Relaxed structures: Hf5Se4

One point defect at a time was put into Hf5Se4: Se vacancy; Hf vacancy (12-fold site); Hf vacancy (13-fold site). The perfect cell has 27 atoms. Its lattice was held, and the atoms relaxed.

A neutral Se vacancy in Hf5Se4 (I4/m), 27-atom cell, relaxed in r2SCAN:
26
Lattice="-5.2067 -5.2067 5.2739 -5.2067 5.2067 -5.2739 5.2067 -5.2067 -5.2739" pbc="T T T"
Se 0.557 -2.848 -7.017
Se -2.869 -0.532 -7.021
Hf -1.379 -2.031 -5.274
Hf -2.063 1.432 -5.274
Se -4.696 2.332 -5.274
Hf -3.797 -3.185 -3.59
Hf -3.17 -6.598 -3.546
Hf 3.137 -3.81 -3.497
Se 0.557 -2.848 -3.531
Se -2.869 -0.532 -3.527
Hf -6.608 3.155 -3.484
Hf -5.211 -5.201 -1.754
Se -2.348 -4.671 -1.824
Se -5.73 -2.34 -1.767
Hf -1.401 -2.052 -1.79
Hf -2.07 1.397 -1.777
Hf 1.409 -8.392 -1.683
Hf -8.377 -1.391 -1.728
Se -0.572 -7.577 0
Hf -3.136 -6.57 0
Hf -3.787 -3.181 0
Se -2.846 -0.562 0
Hf -0.003 -0.015 0
Hf -5.211 -5.201 1.754
Se -2.348 -4.671 1.824
Se -5.73 -2.34 1.767

A neutral Se vacancy in Hf5Se4 (I4/m), 27-atom cell, relaxed in PBEsol:
26
Lattice="-5.1522 -5.1522 5.2248 -5.1522 5.1522 -5.2248 5.1522 -5.1522 -5.2248" pbc="T T T"
Se 0.554 -2.842 -6.953
Se -2.859 -0.533 -6.957
Hf -0.005 0.004 -6.959
Hf -1.363 -2.014 -5.225
Hf -2.035 1.407 -5.225
Se -4.627 2.294 -5.225
Hf -3.142 -6.52 -3.495
Hf 3.111 -3.78 -3.473
Hf -3.767 -3.155 -3.533
Se 0.554 -2.842 -3.496
Se -2.859 -0.533 -3.492
Hf -0.005 0.004 -3.49
Hf -6.531 3.128 -3.462
Se -2.294 -4.615 -1.795
Se -5.679 -2.29 -1.752
Hf -1.379 -2.024 -1.763
Hf -2.041 1.372 -1.752
Hf 1.385 -8.307 -1.692
Hf -8.294 -1.368 -1.73
Se -0.559 -7.479 0
Hf -3.108 -6.498 0
Hf -3.759 -3.147 0
Se -2.846 -0.559 0
Hf 0.001 -0.011 0
Se -2.294 -4.615 1.795
Se -5.679 -2.29 1.752

A neutral Hf vacancy (12-fold site) in Hf5Se4 (I4/m), 27-atom cell, relaxed in r2SCAN:
{"group": "I4/m", "cell": {"a": 10.413, "c": 10.548}, "sites": [["Hf", "4e", 0, 0, 0.3402], ["Hf", "8h", 0.1335, 0.7991, 0.5], ["Hf", "16i", 0.1273, 0.8089, 0.1644], ["Se", "8h", 0.0536, 0.2741, 0], ["Se", "16i", 0.0573, 0.2737, 0.3342]]}

A neutral Hf vacancy (12-fold site) in Hf5Se4 (I4/m), 27-atom cell, relaxed in PBEsol:
{"group": "I4/m", "cell": {"a": 10.304, "c": 10.45}, "sites": [["Hf", "4e", 0, 0, 0.3382], ["Hf", "8h", 0.1321, 0.8001, 0.5], ["Hf", "16i", 0.1267, 0.8092, 0.163], ["Se", "8h", 0.0542, 0.2789, 0], ["Se", "16i", 0.0579, 0.2751, 0.3337]]}

A neutral Hf vacancy (13-fold site) in Hf5Se4 (I4/m), 27-atom cell, relaxed in r2SCAN:
26
Lattice="-5.2067 -5.2067 5.2739 -5.2067 5.2067 -5.2739 5.2067 -5.2067 -5.2739" pbc="T T T"
Hf -0.021 -0.043 -7.067
Se 0.56 -2.735 -7.039
Se -2.765 -0.617 -7.02
Hf 5.184 -5.191 -5.274
Se -2.412 -4.554 -5.274
Hf -2.051 1.375 -5.274
Se -4.651 2.319 -5.274
Hf -3.113 -6.59 -3.572
Hf -6.595 3.161 -3.609
Hf 3.11 -3.816 -3.511
Hf -3.859 -3.135 -3.493
Se 0.56 -2.735 -3.509
Se -2.765 -0.617 -3.528
Hf -0.021 -0.043 -3.481
Hf 1.347 -8.342 -1.781
Se -2.339 -4.668 -1.783
Se -5.765 -2.395 -1.752
Hf -2.097 1.39 -1.763
Hf -1.389 -2.045 -1.665
Hf -8.319 -1.383 -1.702
Se -0.549 -7.551 0
Hf -3.105 -6.592 0
Hf -3.833 -3.227 0
Se -2.89 -0.538 0
Se -2.339 -4.668 1.783
Se -5.765 -2.395 1.752

A neutral Hf vacancy (13-fold site) in Hf5Se4 (I4/m), 27-atom cell, relaxed in PBEsol:
26
Lattice="-5.1522 -5.1522 5.2248 -5.1522 5.1522 -5.2248 5.1522 -5.1522 -5.2248" pbc="T T T"
Se 0.546 -2.734 -6.965
Hf -0.022 -0.043 -6.979
Se -2.757 -0.604 -6.945
Hf 5.132 -5.14 -5.225
Se -2.361 -4.53 -5.225
Hf -2.022 1.364 -5.225
Se -4.6 2.28 -5.225
Hf -6.52 3.133 -3.559
Hf -3.091 -6.515 -3.524
Hf 3.084 -3.787 -3.474
Hf -3.81 -3.108 -3.478
Se 0.546 -2.734 -3.485
Se -2.757 -0.604 -3.505
Hf -0.022 -0.043 -3.471
Se -2.301 -4.607 -1.762
Hf -2.068 1.365 -1.751
Hf 1.342 -8.26 -1.747
Se -5.702 -2.345 -1.742
Hf -1.368 -2.019 -1.666
Hf -8.243 -1.363 -1.701
Se -0.556 -7.461 0
Hf -3.078 -6.513 0
Hf -3.796 -3.183 0
Se -2.875 -0.543 0
Se -5.702 -2.345 1.742
Se -2.301 -4.607 1.762
